AuCuGe2 (P-3m1)

AuCuGe2 was modelled from AuCuSn2 (P-3m1; itself made from AuSn by substitution) by replacing Sn by Ge.

Structure relaxed by PBE in the program GPAW. Relaxed separately: the machine-learned potential PET-MAD-S 1.6.

Computing times, on virtual CPUs of a shared server
Method | k-points | One run
PBE (GPAW) | 10×10×7 | 62 s on 2 CPUs
PET-MAD-S 1.6 | n/a | under 1 s on 1 CPU
One run is the wall time to compute the 4-atom cell from scratch, at fixed geometry with those k-points, plus any analysis of its bands, orbitals and charges, which differs between methods.

The density of states is a broadened average over interpolated bands, and can be 20% or more from the value at the Fermi level itself. The Fermi velocity is from interpolated bands, which at times puts it 10 to 20% too low.

The crystal is trigonal (P-3m1). Its primitive cell in JSON:
{"lattice_angstrom": [[3.9689, 0.0, 0.0], [-1.9844, 3.4372, 0.0], [0.0, 0.0, 5.2756]], "species": ["Cu", "Ge", "Ge", "Au"], "fractional": [[0.0, 0.0, 0.0], [0.6667, 0.3333, 0.7847], [0.3333, 0.6667, 0.2153], [0.0, 0.0, 0.5]]}

Property | Method and value
Formation energy (eV/atom) | PBE gives 0.029, PET-MAD-S 1.6 gives 0.112
Volume per atom (Å³) | PBE gives 17.99, PET-MAD-S 1.6 gives 17.32
Bulk modulus (GPa) | PET-MAD-S 1.6 gives 103
Density of states at E_F (states/eV per atom) | PBE gives 0.35
Mean Fermi velocity (10⁵ m/s) | PBE gives 9.9

It has no band gap in PBE.

At 0 K, PET-MAD-S 1.6 finds no imaginary vibration in a supercell of 32 atoms. In PBE it is unstable against its elements.